Computed properties of TaNbWMoP4 (Pmm2)

This crystal was derived from Ta2WMoP4 (Pmm2; itself made from MoP by substitution) by making a 1 + 1 superlattice of Ta and Nb (100) planes ({11-20} on the underlying hexagonal axes).

Structure relaxed by r2SCAN in the program VASP. Relaxed separately: the machine-learned potential PET-OMAD-S.

Computing times, on virtual CPUs of a shared Intel Xeon server
Method | k-points | One run
r2SCAN (VASP) | 12×7×6 | not given
r2SCAN (GPAW) | 12×7×6 | 5.8 min on 8 CPUs
MS2 (GPAW) | 12×7×6 | 3.9 min on 8 CPUs
PET-OMAD-S | n/a | under 1 s on 1 CPU
One run is the wall time to compute the 8-atom cell from scratch, at fixed geometry with those k-points, plus any analysis of its bands, orbitals and charges, which differs between methods.

The formation energy's elemental references include orthorhombic P. The density of states is a broadened average over interpolated bands, and can be 20% or more from the value at the Fermi level itself. The k-mesh alone can make changes of about 3% in the density of states, so its trend here is hardly resolved.

The crystal is orthorhombic (Pmm2). Its primitive cell in POSCAR format:
TaNbWMoP4
1.0
0 0 -3.2755
0 -5.6793 0
-6.5047 0 0
P Mo Nb Ta W
4 1 1 1 1
Direct
0.5 0.1665 0.7565
0.5 0.1665 0.2435
0 0.6669 0.7574
0 0.6669 0.2426
0 0.0014 0
0 0.001 0.5
0.5 0.4988 0.5
0.5 0.4984 0

Method | Formation energy (eV/atom) | Volume per atom (Å³) | Bulk modulus (GPa) | Density of states within 0.4 eV of E_F (states/eV per atom)
r2SCAN | −0.791 | 15.13 | n/a | 0.41
PET-OMAD-S | −0.840 | 14.76 | 206 | n/a

It has no band gap in r2SCAN.

At 0 K, PET-OMAD-S finds no imaginary vibration in a supercell of 16 atoms.